Computed properties of KBaI3 (Pnma)

KBaI3 was modelled from RbSrCl3 (P4/mbm) by replacing Rb by K, then replacing Cl by I, then replacing Sr by Ca, then replacing Ca by Ba, then relaxing it anew from a structure of space group P21/m.

r2SCAN: meta-GGA DFT (VASP), gave the structure
PBE: plane-wave DFT (Quantum ESPRESSO), relaxed for itself

Computing times, on virtual CPUs of a shared server
Method | k-points | One run
r2SCAN (VASP) | 3×2×3 | not given
r2SCAN (GPAW) | 3×2×3 | 8.7 min on 8 CPUs
PBE (Quantum ESPRESSO) | 3×2×3 | not given
mBJ (VASP) | 3×2×3 | not given
HSE06@PBE (GPAW) | 2×1×2 | 80 s on 8 CPUs
One run is the wall time to compute the 20-atom cell from scratch, at fixed geometry with those k-points, plus any analysis of its bands, orbitals and charges, which differs between methods.

An atom moved by 0.9 Å as the cell relaxed, so its bonds may not be those that it was built with. The cell relaxed into a higher symmetry, space group 62. Spin-orbit coupling is left out of the properties listed below, though the crystal holds I. The formation energy's elemental references include the I2 molecule.

The crystal is orthorhombic (Pnma). Its primitive cell in extended XYZ format, in Å:
20
Lattice="9.3208 0 0.0388 0 12.6192 0 -0.0353 0 8.47" pbc="T T T"
I 1.709 11.635 2.783
I 7.576 0.984 5.726
I 7.576 5.325 5.726
I 1.709 7.294 2.783
I 2.91 5.325 7.023
I 6.375 7.294 1.486
I 6.375 11.635 1.486
I 2.91 0.984 7.023
I 5.238 9.464 5.56
I 4.047 3.155 2.949
I 0.571 9.464 7.169
I 8.715 3.155 1.339
K 8.405 9.464 3.934
K 0.88 3.155 4.575
K 3.76 9.464 0.351
K 5.526 3.155 8.157
Ba 4.643 0 4.254
Ba 4.643 6.31 4.254
Ba 0 0 0
Ba 0 6.31 0

At 0 K, local-orbital WC in the program SIESTA finds a vibration that is very soft or unstable. In r2SCAN another structure, of space group R-3, lies 5 meV/atom lower.

Band gap (eV): r2SCAN gives 4.56, PBE gives 3.89
Formation energy (eV/atom): r2SCAN gives −2.039, PBE gives −1.796
Volume per atom (Å³): r2SCAN gives 49.81, PBE gives 51.12

In r2SCAN the gap is direct; the valence edge is mainly I p; the conduction edge is mainly I s.